Relaxed structures: Y2RuFeSi2

In Y2RuFeSi2, one Si atom in 8 was replaced by Ga, Ge or Pb. All runs used one cell of 24 atoms, in which the atoms and the lattice relaxed.

Y2RuFeSi2 (P-4m2), relaxed in r2SCAN:
{"group": "P-4m2", "cell": {"a": 4.128, "c": 6.484}, "sites": [["Fe", "1a", 0, 0, 0], ["Ru", "1b", 0.5, 0.5, 0], ["Si", "2g", 0, 0.5, 0.8171], ["Y", "2g", 0, 0.5, 0.3159]]}

Y2RuFeSi2 (P-4m2), relaxed in HSE06:
{"group": "P-4m2", "cell": {"a": 4.136, "c": 6.424}, "sites": [["Fe", "1a", 0, 0, 0], ["Ru", "1b", 0.5, 0.5, 0], ["Si", "2g", 0, 0.5, 0.8197], ["Y", "2g", 0, 0.5, 0.3141]]}

Y2RuFeSi2 (P-4m2), relaxed in HSEsol:
{"group": "P-4m2", "cell": {"a": 4.104, "c": 6.381}, "sites": [["Fe", "1a", 0, 0, 0], ["Ru", "1b", 0.5, 0.5, 0], ["Si", "2g", 0, 0.5, 0.8197], ["Y", "2g", 0, 0.5, 0.3145]]}

Ga substituting for Si in Y2RuFeSi2 (P-4m2), 1 in 8, relaxed in r2SCAN:
24
Lattice="0 8.3053 0 -8.3029 0 0 4.1515 4.1526 6.4652" pbc="T T T"
Fe -4.151 0.036 0.028
Fe 0 0.006 0
Ru -6.231 2.076 0.001
Ru -2.072 2.076 0.001
Fe -4.151 4.117 0.028
Fe 0 4.147 0
Ru -6.256 6.229 0.023
Ru -2.047 6.229 0.023
Si -6.227 4.151 1.178
Si -2.076 4.151 1.178
Si -6.227 8.307 1.178
Si -2.076 8.307 1.178
Y -4.151 2.076 2.044
Y 0 2.076 2.012
Y -4.151 6.229 2.014
Y 0 6.229 2.044
Y -2.097 4.162 4.439
Y 2.097 4.162 4.439
Y -2.097 8.295 4.439
Y 2.097 8.295 4.439
Ga 0 10.382 5.164
Si -4.151 6.229 5.281
Si 0 6.229 5.297
Si -4.151 10.382 5.294

Ga substituting for Si in Y2RuFeSi2 (P-4m2), 1 in 8, relaxed in PBEsol:
24
Lattice="0 8.1968 0 -8.1934 0 0 4.0967 4.0984 6.4719" pbc="T T T"
Fe -4.097 0.031 0.024
Fe 0 0.004 0.003
Ru -6.146 2.049 0.003
Ru -2.047 2.049 0.003
Fe -4.097 4.068 0.024
Fe 0 4.095 0.003
Ru -6.165 6.148 0.019
Ru -2.028 6.148 0.019
Si -6.144 4.098 1.198
Si -2.049 4.098 1.198
Si -6.144 8.197 1.198
Si -2.049 8.197 1.198
Y 0 2.049 2.033
Y -4.097 6.148 2.047
Y -4.097 2.049 2.072
Y 0 6.148 2.068
Y -2.069 4.109 4.42
Y 2.069 4.109 4.42
Y -2.069 8.186 4.42
Y 2.069 8.186 4.42
Ga 0 10.246 5.141
Si -4.097 6.148 5.277
Si 0 6.148 5.282
Si -4.097 10.246 5.286

Ga substituting for Si in Y2RuFeSi2 (P-4m2), 1 in 8, relaxed in HSE06:
24
Lattice="0 8.3296 0 -8.3319 0 0 4.1659 4.1648 6.3946" pbc="T T T"
Fe -4.166 0.036 0.026
Fe 0 0.009 0.004
Ru -6.253 2.082 0.001
Ru -2.079 2.082 0.001
Fe -4.166 4.129 0.026
Fe 0 4.156 0.004
Ru -6.281 6.247 0.025
Ru -2.051 6.247 0.025
Si -6.249 4.163 1.148
Si -2.082 4.163 1.148
Si -6.249 8.332 1.148
Si -2.082 8.332 1.148
Y -4.166 2.082 2.008
Y 0 2.082 1.98
Y -4.166 6.247 1.98
Y 0 6.247 2.016
Y -2.124 4.178 4.399
Y 2.124 4.178 4.399
Y -2.124 8.316 4.399
Y 2.124 8.316 4.399
Ga 0 10.412 5.13
Si -4.166 6.247 5.23
Si 0 6.247 5.257
Si -4.166 10.412 5.255

Ge substituting for Si in Y2RuFeSi2 (P-4m2), 1 in 8, relaxed in r2SCAN:
24
Lattice="0 8.2702 0 -8.2737 0 0 4.1369 4.1351 6.4881" pbc="T T T"
Fe -4.137 0.013 0.01
Ru -6.205 2.068 0.006
Ru -2.069 2.068 0.006
Fe -4.137 4.122 0.01
Fe 0 4.134 0.009
Ru -6.216 6.203 0.013
Ru -2.057 6.203 0.013
Fe 0 8.271 0.009
Si -6.203 4.136 1.189
Si -2.071 4.136 1.189
Si -6.203 8.269 1.189
Si -2.071 8.269 1.189
Y 0 2.068 2.03
Y -4.137 6.203 2.045
Y -4.137 2.068 2.051
Y 0 6.203 2.053
Y -2.086 4.146 4.447
Y 2.086 4.146 4.447
Y -2.086 8.259 4.447
Y 2.086 8.259 4.447
Ge 0 10.338 5.167
Si -4.137 6.203 5.312
Si 0 6.203 5.31
Si -4.137 10.338 5.317

Ge substituting for Si in Y2RuFeSi2 (P-4m2), 1 in 8, relaxed in PBEsol:
24
Lattice="0 8.1603 0 -8.1642 0 0 4.0821 4.0801 6.4952" pbc="T T T"
Fe -4.082 0.009 0.009
Ru -6.121 2.04 0.006
Ru -2.043 2.04 0.006
Fe -4.082 4.071 0.009
Fe 0 4.08 0.009
Ru -6.13 6.12 0.011
Ru -2.034 6.12 0.011
Fe 0 8.16 0.009
Si -6.12 4.082 1.209
Si -2.044 4.082 1.209
Si -6.12 8.158 1.209
Si -2.044 8.158 1.209
Y -4.082 2.04 2.08
Y 0 2.04 2.054
Y -4.082 6.12 2.077
Y 0 6.12 2.081
Y -2.059 4.091 4.425
Y 2.059 4.091 4.425
Y -2.059 8.149 4.425
Y 2.059 8.149 4.425
Ge 0 10.2 5.156
Si -4.082 6.12 5.303
Si 0 6.12 5.295
Si -4.082 10.2 5.304

Ge substituting for Si in Y2RuFeSi2 (P-4m2), 1 in 8, relaxed in HSE06:
24
Lattice="0 8.2882 0 -8.2942 0 0 4.1471 4.1441 6.4271" pbc="T T T"
Fe -4.147 0.016 0.012
Ru -6.222 2.072 0.002
Ru -2.073 2.072 0.002
Fe -4.147 4.128 0.012
Fe 0 4.141 0.008
Ru -6.237 6.216 0.017
Ru -2.058 6.216 0.017
Fe 0 8.291 0.008
Si -6.22 4.144 1.16
Si -2.074 4.144 1.16
Si -6.22 8.288 1.16
Si -2.074 8.288 1.16
Y -4.147 2.072 2.018
Y 0 2.072 2.001
Y -4.147 6.216 2.008
Y 0 6.216 2.026
Y -2.09 4.152 4.417
Y 2.09 4.152 4.417
Y -2.09 8.28 4.417
Y 2.09 8.28 4.417
Ge 0 10.36 5.142
Si -4.147 6.216 5.274
Si 0 6.216 5.279
Si -4.147 10.36 5.283

Pb substituting for Si in Y2RuFeSi2 (P-4m2), 1 in 8, relaxed in r2SCAN:
24
Lattice="0 8.3283 0 -8.3429 0 0 4.1715 4.1642 6.5652" pbc="T T T"
Ru -6.247 2.082 0.012
Ru -2.096 2.082 0.012
Fe 0 4.164 0.018
Fe 0 8.329 0.018
Fe -4.171 0.061 0.06
Fe -4.171 4.103 0.06
Ru -6.311 6.246 0.063
Ru -2.031 6.246 0.063
Si -6.252 4.164 1.198
Si -2.091 4.164 1.198
Si -6.252 8.329 1.198
Si -2.091 8.329 1.198
Y 0 2.082 1.94
Y -4.171 6.246 2.036
Y -4.171 2.082 2.078
Y 0 6.246 2.086
Y -2.19 4.23 4.518
Y 2.19 4.23 4.518
Y -2.19 8.263 4.518
Y 2.19 8.263 4.518
Pb 0 10.41 5.005
Si -4.171 6.246 5.417
Si 0 6.246 5.392
Si -4.171 10.41 5.399

Pb substituting for Si in Y2RuFeSi2 (P-4m2), 1 in 8, relaxed in PBEsol:
24
Lattice="0 8.2212 0 -8.2405 0 0 4.1202 4.1106 6.5554" pbc="T T T"
Ru -6.163 2.055 0.012
Ru -2.077 2.055 0.012
Fe 0 4.117 0.019
Fe 0 8.214 0.019
Fe -4.12 0.059 0.06
Fe -4.12 4.051 0.06
Ru -6.233 6.166 0.061
Ru -2.008 6.166 0.061
Si -6.175 4.11 1.217
Si -2.065 4.11 1.217
Si -6.175 8.222 1.217
Si -2.065 8.222 1.217
Y 0 2.055 1.953
Y -4.12 2.055 2.108
Y -4.12 6.166 2.056
Y 0 6.166 2.114
Y -2.165 4.181 4.482
Y 2.165 4.181 4.482
Y -2.165 8.151 4.482
Y 2.165 8.151 4.482
Pb 0 10.276 4.991
Si -4.12 6.166 5.408
Si 0 6.166 5.351
Si -4.12 10.276 5.367

Pb substituting for Si in Y2RuFeSi2 (P-4m2), 1 in 8, relaxed in HSE06:
24
Lattice="0 8.341 0 -8.3634 0 0 4.1817 4.1705 6.5079" pbc="T T T"
Ru -6.268 2.085 0.005
Ru -2.095 2.085 0.005
Fe 0 4.163 0.019
Fe 0 8.348 0.019
Fe -4.182 0.053 0.064
Fe -4.182 4.118 0.064
Ru -6.325 6.256 0.07
Ru -2.039 6.256 0.07
Si -6.271 4.169 1.169
Si -2.093 4.169 1.169
Si -6.271 8.343 1.169
Si -2.093 8.343 1.169
Y 0 2.085 1.914
Y -4.182 2.085 2.035
Y -4.182 6.256 2.006
Y 0 6.256 2.057
Y -2.203 4.22 4.492
Y 2.203 4.22 4.492
Y -2.203 8.292 4.492
Y 2.203 8.292 4.492
Pb 0 10.426 4.971
Si -4.182 6.256 5.364
Si 0 6.256 5.385
Si -4.182 10.426 5.373

Pb substituting for Si in Y2RuFeSi2 (P-4m2), 1 in 8, relaxed in HSEsol:
24
Lattice="0 8.2752 0 -8.2955 0 0 4.1478 4.1376 6.463" pbc="T T T"
Ru -6.217 2.069 0.005
Ru -2.079 2.069 0.005
Fe 0 4.132 0.018
Fe 0 8.281 0.018
Fe -4.148 0.052 0.063
Fe -4.148 4.086 0.063
Ru -6.271 6.206 0.068
Ru -2.025 6.206 0.068
Si -6.219 4.136 1.162
Si -2.076 4.136 1.162
Si -6.219 8.277 1.162
Si -2.076 8.277 1.162
Y 0 2.069 1.904
Y -4.148 2.069 2.026
Y -4.148 6.206 1.998
Y 0 6.206 2.047
Y -2.181 4.187 4.456
Y 2.181 4.187 4.456
Y -2.181 8.225 4.456
Y 2.181 8.225 4.456
Pb 0 10.344 4.938
Si -4.148 6.206 5.328
Si 0 6.206 5.344
Si -4.148 10.344 5.335
